Relaxed structures: ScNbO4

In ScNbO4, every Sc atom was replaced by Al, Fe, La or Lu. Each began in the structure of ScNbO4, and the atoms and the lattice relaxed within its symmetry.

ScNbO4 (Pnc2), relaxed in HSE06:
{"group": "Pnc2", "cell": {"a": 5.097, "b": 4.797, "c": 5.696}, "sites": [["Nb", "2b", 0.5, 0, 0.3633], ["O", "4c", 0.1896, 0.21, 0.2832], ["O", "4c", 0.3384, 0.7398, 0.5617], ["Sc", "2a", 0, 0, 0.9989]]}

AlNbO4 (Pnc2), relaxed in HSE06:
{"group": "Pnc2", "cell": {"a": 4.809, "b": 4.585, "c": 5.455}, "sites": [["Al", "2a", 0, 0, 0.0122], ["Nb", "2b", 0.5, 0, 0.3674], ["O", "4c", 0.1748, 0.2326, 0.2812], ["O", "4c", 0.3187, 0.7172, 0.555]]}

FeNbO4 (Pnc2), spin-polarized, not the ground state, relaxed in HSE06:
{"group": "Pnc2", "cell": {"a": 4.967, "b": 4.672, "c": 5.624}, "sites": [["Fe", "2a", 0, 0, 0.0022], ["Nb", "2b", 0.5, 0, 0.363], ["O", "4c", 0.1828, 0.2234, 0.2846], ["O", "4c", 0.3314, 0.7298, 0.5588]]}

FeNbO4 (Pnc2), spin-polarized, not the ground state, relaxed in PBEsol:
{"group": "Pnc2", "cell": {"a": 4.947, "b": 4.675, "c": 5.625}, "sites": [["Fe", "2a", 0, 0, 0.9923], ["Nb", "2b", 0.5, 0, 0.3641], ["O", "4c", 0.1816, 0.2272, 0.2863], ["O", "4c", 0.3293, 0.728, 0.5615]]}

FeNbO4 (Pnc2), spin-polarized, not the ground state, relaxed in r2SCAN:
{"group": "Pnc2", "cell": {"a": 4.968, "b": 4.687, "c": 5.639}, "sites": [["Fe", "2a", 0, 0, 0.9977], ["Nb", "2b", 0.5, 0, 0.3646], ["O", "4c", 0.1822, 0.2257, 0.2848], ["O", "4c", 0.3295, 0.729, 0.5602]]}

LaNbO4 (P4/nbm), unstable to distortion according to a learned potential, relaxed in HSE06:
{"group": "P4/nbm", "origin": 2, "cell": {"a": 5.662, "c": 5.188}, "sites": [["La", "2a", 0.25, 0.25, 0], ["Nb", "2d", 0.25, 0.75, 0.5], ["O", "8m", 0.0725, 0.5725, 0.7325]]}

LaNbO4 (P4/nbm), unstable to distortion according to a learned potential, relaxed in PBEsol:
{"group": "P4/nbm", "origin": 2, "cell": {"a": 5.606, "c": 5.187}, "sites": [["La", "2a", 0.25, 0.25, 0], ["Nb", "2d", 0.25, 0.75, 0.5], ["O", "8m", 0.0691, 0.5691, 0.7331]]}

LaNbO4 (P4/nbm), unstable to distortion according to a learned potential, relaxed in r2SCAN:
{"group": "P4/nbm", "origin": 2, "cell": {"a": 5.664, "c": 5.211}, "sites": [["La", "2a", 0.25, 0.25, 0], ["Nb", "2d", 0.25, 0.75, 0.5], ["O", "8m", 0.0711, 0.5711, 0.7325]]}

LuNbO4 (started in Pban), unstable to distortion according to a learned potential, relaxed in PBEsol:
{"group": "P4/nbm", "origin": 2, "cell": {"a": 5.247, "c": 5.02}, "sites": [["Lu", "2a", 0.25, 0.25, 0], ["Nb", "2d", 0.25, 0.75, 0.5], ["O", "8m", 0.0565, 0.5565, 0.7441]]}

LuNbO4 (Pban), unstable to distortion according to a learned potential, relaxed in r2SCAN:
{"group": "Pban", "origin": 2, "cell": {"a": 5.279, "b": 5.279, "c": 5.032}, "sites": [["Lu", "2a", 0.25, 0.25, 0], ["Nb", "2c", 0.25, 0.75, 0.5], ["O", "8m", 0.058, 0.5582, 0.2558]]}

FeNbO4 (Pnc2), held on the lattice of ScNbO4, spin-polarized, relaxed in HSE06:
{"group": "Pnc2", "cell": {"a": 5.098, "b": 4.796, "c": 5.697}, "sites": [["Fe", "2a", 0, 0, 0.0143], ["Nb", "2b", 0.5, 0, 0.3613], ["O", "4c", 0.184, 0.2139, 0.2869], ["O", "4c", 0.3348, 0.7298, 0.5514]]}

FeNbO4 (Pnc2), held on the lattice of ScNbO4, spin-polarized, relaxed in PBEsol:
{"group": "Pnc2", "cell": {"a": 5.086, "b": 4.797, "c": 5.677}, "sites": [["Fe", "2a", 0, 0, 0.9955], ["Nb", "2b", 0.5, 0, 0.3604], ["O", "4c", 0.1815, 0.2196, 0.2937], ["O", "4c", 0.3344, 0.7273, 0.5544]]}

FeNbO4 (Pnc2), held on the lattice of ScNbO4, spin-polarized, relaxed in r2SCAN:
{"group": "Pnc2", "cell": {"a": 5.104, "b": 4.813, "c": 5.705}, "sites": [["Fe", "2a", 0, 0, 0.0063], ["Nb", "2b", 0.5, 0, 0.3621], ["O", "4c", 0.1828, 0.217, 0.289], ["O", "4c", 0.3335, 0.7288, 0.5529]]}
